La3AlS6 (R3)

This crystal was derived from La2S3 (R-3c) by replacing 25% of the La by Al in an ordered pattern.

VASP relaxed the cell in HSE06, with PBE PAW potentials (Al, S, La), a 450 eV cutoff, Gaussian smearing of 0.02 eV, 25% exact exchange screened at 0.2 1/Å, and energies, forces and stresses corrected to twice the k-points along each axis by r2SCAN's change. A copy was also relaxed with r2SCAN (VASP) and the machine-learned potential PET-MAD-S 1.6.

Computing times, on virtual CPUs of a shared Intel Xeon server
Method | k-points | One run
HSE06 (VASP) | 2×2×2 | 7.4 min on 2 CPUs
r2SCAN (VASP) | 5×5×5 | 3.9 min on 4 CPUs
OFR2 (VASP) | 5×5×5 | 17 min on 6 CPUs
PET-MAD-S 1.6 | n/a | under 1 s on 1 CPU
One run is the wall time to compute the 10-atom cell from scratch, at fixed geometry with those k-points, plus any analysis of its bands, orbitals and charges, which differs between methods. Semilocal runs correct the energies, forces and stresses of HSE06 (VASP) for a coarse k-mesh, and a single run's time leaves them out.

The formation energy's elemental references include the S8 molecule. The HSE06 k-mesh is coarse, which can put its gap about 0.1 eV off.

{"space_group": "R3 (No. 146, hexagonal axes)", "abc_angstrom": [7.024, 7.024, 17.854], "angles": [90, 90, 120], "sites": [["S", "9b", 0.2856, 0.0282, 0.26], ["S", "9b", 0.0112, 0.6134, 0.0832], ["Al", "3a", 0, 0, 0.3467], ["La", "3a", 0, 0, 0.6365], ["La", "3a", 0, 0, 0.134], ["La", "3a", 0, 0, 0.8531]]}

Property | HSE06 | r2SCAN | PET-MAD-S 1.6
Band gap (eV) | 3.15 | 2.59 | n/a
Formation energy (eV/atom) | −1.982 | −2.077 | −2.111
Volume per atom (Å³) | 25.43 | 25.53 | 25.52
Bulk modulus (GPa) | 63 | 61 | 64
Harmonic-mean electron mass (m_e) | n/a | 1.023 | n/a
Shear modulus (GPa) | 23 | 22 | 23

In HSE06 the gap is indirect; the valence edge is mainly S p; the conduction edge is mainly La d and Al s.

At 0 K, PET-MAD-S 1.6 finds no imaginary vibration in a supercell of 80 atoms. Its HSE06 energy of mixing from La2S3 and Al2S3 in the R-3c structure is +79 meV/atom.